Relaxed structures: Y2Sc5GaN8

One point defect at a time was put into Y2Sc5GaN8: N vacancy (next to 1 Ga, 4 Sc and 1 Y); Sc vacancy (site 1 of 4); N interstitial. The perfect cell has 32 atoms. Its lattice was held, and the atoms relaxed.

Y2Sc5GaN8 (C222), relaxed in PBEsol:
{"group": "C222", "cell": {"a": 6.463, "b": 9.075, "c": 6.465}, "sites": [["Ga", "2d", 0, 0, 0.5], ["N", "4g", 0, 0.249, 0], ["N", "4h", 0, 0.2527, 0.5], ["N", "8l", 0.2495, 0.4919, 0.2492], ["Sc", "2a", 0, 0, 0], ["Sc", "2b", 0, 0.5, 0], ["Sc", "2c", 0, 0.5, 0.5], ["Sc", "4k", 0.25, 0.25, 0.2497], ["Y", "4k", 0.25, 0.25, 0.7473]]}

Y2Sc5GaN8 (C222), relaxed in r2SCAN+D3(BJ):
{"group": "C222", "cell": {"a": 6.482, "b": 9.094, "c": 6.484}, "sites": [["Ga", "2d", 0, 0, 0.5], ["N", "4g", 0, 0.2494, 0], ["N", "4h", 0, 0.2509, 0.5], ["N", "8l", 0.2499, 0.4917, 0.2501], ["Sc", "2a", 0, 0, 0], ["Sc", "2b", 0, 0.5, 0], ["Sc", "2c", 0, 0.5, 0.5], ["Sc", "4k", 0.25, 0.25, 0.2502], ["Y", "4k", 0.25, 0.25, 0.7473]]}

A neutral N vacancy (next to 1 Ga, 4 Sc and 1 Y) in Y2Sc5GaN8 (C222), 32-atom cell, relaxed in r2SCAN:
31
Lattice="6.5064 0 0 3.2532 -4.5635 -6.5078 3.2532 4.5635 -6.5078" pbc="T T T"
N 8.177 0.101 -11.454
N 11.46 -0.067 -11.317
Sc 9.897 0.015 -9.85
Ga 6.667 0.163 -9.851
N 9.729 -2.152 -9.744
Sc 8.113 -2.39 -8.186
Y 4.872 -2.231 -8.177
Sc 4.859 2.242 -8.109
Y 8.124 2.323 -8.149
N 4.678 0.099 -8.025
N 6.516 -2.248 -6.55
N 9.736 -2.282 -6.536
N 6.492 2.255 -6.521
N 9.718 2.276 -6.481
Sc 3.325 0.009 -6.392
Sc 6.383 0.015 -6.414
Sc 4.887 -2.283 -4.895
Y 8.142 -2.271 -4.912
N 4.848 -0.077 -4.922
Sc 8.146 2.264 -4.878
N 8.051 0.063 -4.844
Y 4.872 2.316 -4.832
N 3.272 -2.291 -3.278
N 6.508 -2.26 -3.259
N 3.257 2.099 -3.259
Ga 6.673 -0.136 -3.219
Sc 3.248 -0.012 -3.243
N 1.582 -0.083 -1.654
N 4.858 0.045 -1.602
Sc 0.005 0.006 -0.009
Sc 3.211 0.005 -0.033

A neutral N vacancy (next to 1 Ga, 4 Sc and 1 Y) in Y2Sc5GaN8 (C222), 32-atom cell, relaxed in PBEsol:
31
Lattice="6.4626 0 0 3.2313 -4.5377 -6.4648 3.2313 4.5377 -6.4648" pbc="T T T"
N 8.141 0.094 -11.393
N 11.376 -0.067 -11.248
Sc 9.818 0.016 -9.791
N 9.665 -2.165 -9.682
Ga 6.562 0.129 -9.735
N 9.689 2.262 -9.704
Sc 8.058 -2.373 -8.125
Y 4.84 -2.225 -8.117
Sc 4.826 2.24 -8.062
Y 8.071 2.308 -8.099
N 4.675 0.092 -7.987
Sc 3.248 -4.53 -6.469
N 9.676 -2.271 -6.487
N 6.481 -2.234 -6.511
N 6.454 2.24 -6.477
Sc 6.354 0.015 -6.373
N 9.66 2.261 -6.444
Sc 3.311 0.01 -6.349
Sc 4.852 -2.282 -4.855
Y 8.085 -2.252 -4.872
N 4.831 -0.073 -4.88
Sc 8.091 2.25 -4.854
N 8.017 0.065 -4.836
Y 4.838 2.31 -4.805
N 3.244 -2.26 -3.249
Ga 6.562 -0.083 -3.201
Sc 3.21 -0.012 -3.221
N 3.235 2.1 -3.236
N 1.579 -0.078 -1.636
N 4.841 0.044 -1.606
Sc 3.201 0.005 -0.03

A neutral N vacancy (next to 1 Ga, 4 Sc and 1 Y) in Y2Sc5GaN8 (C222), 32-atom cell, relaxed in r2SCAN+D3(BJ):
31
Lattice="6.4821 0 0 3.241 -4.5471 -6.4842 3.241 4.5471 -6.4842" pbc="T T T"
N 8.148 0.097 -11.41
N 11.415 -0.068 -11.278
Sc 9.853 0.014 -9.814
Ga 6.622 0.142 -9.802
N 9.694 -2.163 -9.71
Sc 8.083 -2.373 -8.153
Y 4.854 -2.226 -8.144
Sc 4.841 2.24 -8.085
Y 8.094 2.308 -8.121
N 4.675 0.096 -8.003
N 9.701 -2.271 -6.51
N 6.495 -2.242 -6.526
N 6.471 2.248 -6.497
N 9.685 2.266 -6.461
Sc 3.315 0.008 -6.369
Sc 6.368 0.014 -6.396
Sc 4.869 -2.279 -4.872
Y 8.11 -2.26 -4.89
N 4.841 -0.076 -4.893
Sc 8.115 2.256 -4.863
N 8.029 0.065 -4.833
Y 4.855 2.309 -4.819
N 3.257 -2.284 -3.261
N 6.48 -2.258 -3.248
Ga 6.611 -0.11 -3.211
Sc 3.229 -0.011 -3.23
N 3.245 2.108 -3.247
N 1.579 -0.081 -1.647
N 4.85 0.046 -1.607
Sc 0.008 0.006 -0.01
Sc 3.206 0.004 -0.031

A neutral Sc vacancy (site 1 of 4) in Y2Sc5GaN8 (C222), 32-atom cell, relaxed in r2SCAN:
{"group": "I222", "cell": {"a": 6.506, "b": 9.127, "c": 13.016}, "sites": [["Ga", "4i", 0, 0, 0.2501], ["N", "4g", 0, 0.2453, 0], ["N", "4h", 0, 0.2314, 0.5], ["N", "8k", 0.0052, 0.2603, 0.7476], ["N", "8k", 0.2213, 0.0113, 0.1394], ["N", "8k", 0.2462, 0.4933, 0.1231], ["Sc", "2a", 0, 0, 0], ["Sc", "2c", 0, 0, 0.5], ["Sc", "2d", 0, 0.5, 0], ["Sc", "4j", 0, 0.5, 0.2481], ["Sc", "8k", 0.2472, 0.2532, 0.625], ["Y", "8k", 0.2447, 0.2577, 0.3757]]}

A neutral Sc vacancy (site 1 of 4) in Y2Sc5GaN8 (C222), 32-atom cell, relaxed in PBEsol:
{"group": "I222", "cell": {"a": 6.463, "b": 9.075, "c": 12.93}, "sites": [["Ga", "4i", 0, 0, 0.2511], ["N", "4g", 0, 0.2452, 0], ["N", "4h", 0, 0.2313, 0.5], ["N", "8k", 0.0052, 0.2608, 0.7476], ["N", "8k", 0.2223, 0.0111, 0.1388], ["N", "8k", 0.2458, 0.4936, 0.1228], ["Sc", "2a", 0, 0, 0], ["Sc", "2c", 0, 0, 0.5], ["Sc", "2d", 0, 0.5, 0], ["Sc", "4j", 0, 0.5, 0.2483], ["Sc", "8k", 0.2474, 0.253, 0.6249], ["Y", "8k", 0.2449, 0.2576, 0.3756]]}

A neutral Sc vacancy (site 1 of 4) in Y2Sc5GaN8 (C222), 32-atom cell, relaxed in r2SCAN+D3(BJ):
{"group": "I222", "cell": {"a": 6.482, "b": 9.094, "c": 12.968}, "sites": [["Ga", "4i", 0, 0, 0.2509], ["N", "4g", 0, 0.2457, 0], ["N", "4h", 0, 0.2317, 0.5], ["N", "8k", 0.0051, 0.2599, 0.7477], ["N", "8k", 0.2217, 0.0113, 0.1392], ["N", "8k", 0.2467, 0.4934, 0.1234], ["Sc", "2a", 0, 0, 0], ["Sc", "2c", 0, 0, 0.5], ["Sc", "2d", 0, 0.5, 0], ["Sc", "4j", 0, 0.5, 0.2484], ["Sc", "8k", 0.2473, 0.2531, 0.625], ["Y", "8k", 0.2448, 0.2579, 0.3758]]}

A neutral N interstitial in Y2Sc5GaN8 (C222), 32-atom cell, spin-polarized, relaxed in r2SCAN:
33
Lattice="6.5064 0 0 3.2532 -4.5635 -6.5078 3.2532 4.5635 -6.5078" pbc="T T T"
Sc 9.826 -0.004 -12.881
Sc 6.48 0.027 -12.812
N 11.424 -0.105 -11.322
N 8.152 0.036 -11.349
N 9.733 -2.322 -9.689
Sc 9.757 -0.05 -9.696
N 9.701 1.992 -9.726
N 6.559 2.174 -9.686
Ga 6.525 0.086 -9.6
Y 4.899 -2.272 -8.065
N 8.105 -0.12 -8.107
N 4.95 0.021 -8.093
Y 8.185 2.272 -8.079
Sc 8.115 -2.282 -8.012
Sc 4.915 2.186 -8.049
N 3.321 2.279 -6.492
N 3.254 -2.313 -6.427
N 6.532 -2.314 -6.422
Sc 3.287 -0.028 -6.444
Sc 6.588 0.002 -6.429
N 6.536 2.22 -6.422
N 8.274 0.089 -5.081
Sc 4.916 -2.347 -4.771
N 4.927 -0.098 -4.755
Sc 8.148 2.218 -4.818
Y 4.855 2.317 -4.81
Y 8.113 -2.202 -4.706
Sc 3.262 -0.019 -3.207
Ga 6.09 0.257 -3.178
N 3.232 2.127 -3.191
N 7.777 -0.382 -2.547
N 4.901 0.065 -1.548
N 1.748 -0.092 -1.322

A neutral N interstitial in Y2Sc5GaN8 (C222), 32-atom cell, spin-polarized, relaxed in PBEsol:
33
Lattice="6.4626 0 0 3.2313 -4.5377 -6.4648 3.2313 4.5377 -6.4648" pbc="T T T"
Sc 9.756 -0.003 -12.8
Sc 6.432 0.023 -12.734
N 8.096 0.037 -11.27
N 11.354 -0.099 -11.239
N 9.632 1.986 -9.664
N 9.67 -2.297 -9.627
Sc 9.694 -0.051 -9.623
Ga 6.481 0.067 -9.568
N 6.519 2.178 -9.625
Y 4.867 -2.263 -8.01
Sc 8.066 -2.269 -7.958
N 8.066 -0.115 -8.037
N 4.909 0.016 -8.03
Sc 4.884 2.175 -7.994
Y 8.126 2.258 -8.025
N 3.231 -2.305 -6.384
N 6.487 -2.298 -6.378
Sc 3.267 -0.026 -6.401
Sc 6.538 0.001 -6.391
N 6.494 2.204 -6.374
N 3.296 2.273 -6.448
N 8.211 0.089 -5.03
Sc 8.089 2.209 -4.787
Y 4.824 2.305 -4.778
Sc 4.877 -2.33 -4.743
Y 8.058 -2.191 -4.676
N 4.877 -0.092 -4.743
Sc 3.244 -0.021 -3.186
Ga 6.05 0.249 -3.175
N 3.215 2.122 -3.169
N 7.723 -0.398 -2.527
N 4.867 0.064 -1.526
N 1.752 -0.097 -1.319

A neutral N interstitial in Y2Sc5GaN8 (C222), 32-atom cell, spin-polarized, relaxed in r2SCAN+D3(BJ):
33
Lattice="6.4821 0 0 3.241 -4.5471 -6.4842 3.241 4.5471 -6.4842" pbc="T T T"
Sc 6.454 0.025 -12.77
Sc 9.791 -0.004 -12.832
N 11.384 -0.103 -11.276
N 8.117 0.036 -11.302
N 9.698 -2.313 -9.655
Sc 9.722 -0.051 -9.658
N 9.666 1.988 -9.689
N 6.535 2.169 -9.652
Ga 6.503 0.075 -9.581
N 8.08 -0.119 -8.074
N 4.931 0.02 -8.063
Y 4.88 -2.267 -8.035
Sc 8.085 -2.274 -7.984
Sc 4.897 2.177 -8.022
Y 8.153 2.263 -8.049
N 3.308 2.273 -6.468
N 3.242 -2.306 -6.402
N 6.506 -2.306 -6.398
Sc 3.275 -0.027 -6.423
Sc 6.561 0.001 -6.408
N 6.511 2.213 -6.397
N 8.241 0.091 -5.058
Sc 4.895 -2.337 -4.755
Sc 8.116 2.211 -4.8
Y 4.837 2.308 -4.794
Y 8.082 -2.192 -4.689
N 4.906 -0.097 -4.743
Sc 3.25 -0.021 -3.194
Ga 6.068 0.253 -3.172
N 3.223 2.128 -3.178
N 7.748 -0.38 -2.538
N 4.882 0.064 -1.541
N 1.745 -0.093 -1.314
